Computed properties of Sr4InSi3 (Pmm2)

This crystal was built from Sr4GaSi3 (Pmm2) by replacing Ga by In.

Method
VASP relaxed the cell in r2SCAN, with PBE PAW potentials (Si, Sr_sv, In_d), a 450 eV cutoff, Gaussian smearing of 0.1 eV. A copy was also relaxed with PBEsol (VASP), the machine-learned potential MACE-MPA-0 and N12 (VASP).

Computing times, on virtual CPUs of a shared AMD EPYC server
Method | k-points | One run
r2SCAN (VASP) | 9×8×3 | not given
r2SCAN (GPAW) | 9×8×3 | 4.8 min on 8 CPUs
PBEsol (VASP) | 9×8×3 | not given
N12 (VASP) | 9×8×3 | not given
MACE-MPA-0 | n/a | under 1 s on 1 CPU
One run is the wall time to compute the 8-atom cell from scratch, at fixed geometry with those k-points, plus any analysis of its bands, orbitals and charges, which differs between methods.

N12 is a nonseparable gradient functional of the Minnesota family, fitted to molecules and solids. The density of states is a broadened average over interpolated bands, and can be 20% or more from the value at the Fermi level itself.

Structure
The crystal is orthorhombic, Pmm2 (No. 25), with a = 4.254 Å, b = 4.838 Å, c = 11.637 Å. Its sites are Si 1b (0, 1/2, 0.1984), 1c (1/2, 0, 0.5581), 1d (1/2, 1/2, 0.0763); In 1a (0, 0, 0.7002); Sr 1a (0, 0, 0.0066), 1b (0, 1/2, 0.4891), 1c (1/2, 0, 0.2720), 1d (1/2, 1/2, 0.7791).

Properties
Method | Formation energy (eV/atom) | Volume per atom (Å³) | Bulk modulus (GPa) | Density of states at E_F (states/eV per atom)
r2SCAN | −0.530 | 29.94 | n/a | 0.24
PBEsol | −0.468 | 28.94 | n/a | 0.34
MACE-MPA-0 | −0.433 | 29.76 | 41 | n/a
N12 | −0.301 | 28.13 | n/a | 0.38

It has no band gap in r2SCAN, and the states at the Fermi level are mainly Sr d and Si p.

Stability
At 0 K, MACE-MPA-0 finds no imaginary vibration in a supercell of 64 atoms.